Computed properties of Cs4KNaAs2 (P-6m2)

Cs4KNaAs2 was derived from Rb4KNaSb2 (P-6m2) by replacing Sb by As, then replacing Rb by Cs.

Structure relaxed by HSE06 in the program VASP. Also run on that structure: MS1 (VASP). Relaxed separately: r2SCAN (VASP) and the machine-learned potential PET-OMat-S.

Computing times, on virtual CPUs of a shared Intel Xeon server
Method | k-points | One run
HSE06 (VASP) | 3×3×2 | 4.7 min on 8 CPUs
r2SCAN (VASP) | 8×8×4 | 4.4 min on 2 CPUs
MS1 (VASP) | 8×8×4 | 6 min on 1 CPU
PET-OMat-S | n/a | under 1 s on 1 CPU
One run is the wall time to compute the 8-atom cell from scratch, at fixed geometry with those k-points, plus any analysis of its bands, orbitals and charges, which differs between methods. Semilocal runs correct the energies, forces and stresses of HSE06 (VASP) for a coarse k-mesh, and a single run's time leaves them out.

MS1 is a meta-GGA “made simple”, with one fitted parameter. MS1 typically makes a semiconductor's gap 0.6 eV too narrow. The HSE06 k-mesh is coarse, which can put its gap about 0.05 eV off.

Property | HSE06 | r2SCAN | PET-OMat-S | MS1
Band gap (eV) | 0.60 | 0.39 | n/a | 0.49
Formation energy (eV/atom) | −0.335 | −0.446 | −0.299 | n/a
Volume per atom (Å³) | 42.86 | 42.44 | 44.51 | n/a
Bulk modulus (GPa) | n/a | n/a | 10 | n/a
Harmonic-mean electron mass (m_e) | n/a | 0.185 | n/a | 0.198

In HSE06 the gap is indirect; the conduction edge is mainly As s, Cs s and Na s. Local-orbital LDA in the program SIESTA disagrees on the band gap, giving 0.00 eV. PBEsol in the program VASP disagrees on the band gap, giving 0.13 eV.

At 0 K, PET-OMat-S finds no imaginary vibration in a supercell of 32 atoms.

The crystal is hexagonal (P-6m2). Its primitive cell in extended XYZ format, in Å:
8
Lattice="5.7414 0 0 -2.8707 4.9722 0 0 0 12.0113" pbc="T T T"
Na 2.871 1.657 6.006
K 2.871 1.657 0
Cs 0 0 4.086
Cs 0 0 7.925
Cs 0 3.315 1.944
Cs 0 3.315 10.067
As 0 0 0
As 0 3.315 6.006